Crystal record: Ga3ScB2N6 (P3m1)

Ga3ScB2N6 was derived from Ga3AlB2N6 (P3m1; itself made from BN by substitution) by replacing Al by Sc.

How was it computed?
rev-vdW-DF2: plane-wave DFT (VASP), gave the structure

Computing times, on virtual CPUs of a shared server
Method | k-points | One run
rev-vdW-DF2 (VASP) | 12×12×2 | 3.6 min on 2 CPUs
One run is the wall time to compute the 12-atom cell from scratch, at fixed geometry with those k-points, plus any analysis of its bands, orbitals and charges, which differs between methods.

A machine-learned potential finds that this structure, once disturbed, distorts and gains at least 737 meV per atom. The density of states is a broadened average over interpolated bands, and can be 20% or more from the value at the Fermi level itself.

Where are the atoms?
The crystal is trigonal (P3m1). Its primitive cell in extended XYZ format, in Å:
12
Lattice="2.9619 0 0 -1.4809 2.5651 0 0 0 16.901" pbc="T T T"
B 0 0 0.124
B 0 0 11.127
N 0 1.71 0.128
N 1.481 0.855 3.481
N 0 1.71 5.973
N 1.481 0.855 8.72
N 0 1.71 11.281
N 1.481 0.855 14.275
Sc 0 1.71 2.482
Ga 0 0 5.207
Ga 0 1.71 7.959
Ga 0 1.71 13.748

What does the calculation predict?
Property | rev-vdW-DF2
Formation energy (eV/atom) | −0.139
Volume per atom (Å³) | 10.70
Density of states within 0.4 eV of E_F (states/eV per atom) | 0.25

It has no band gap in rev-vdW-DF2.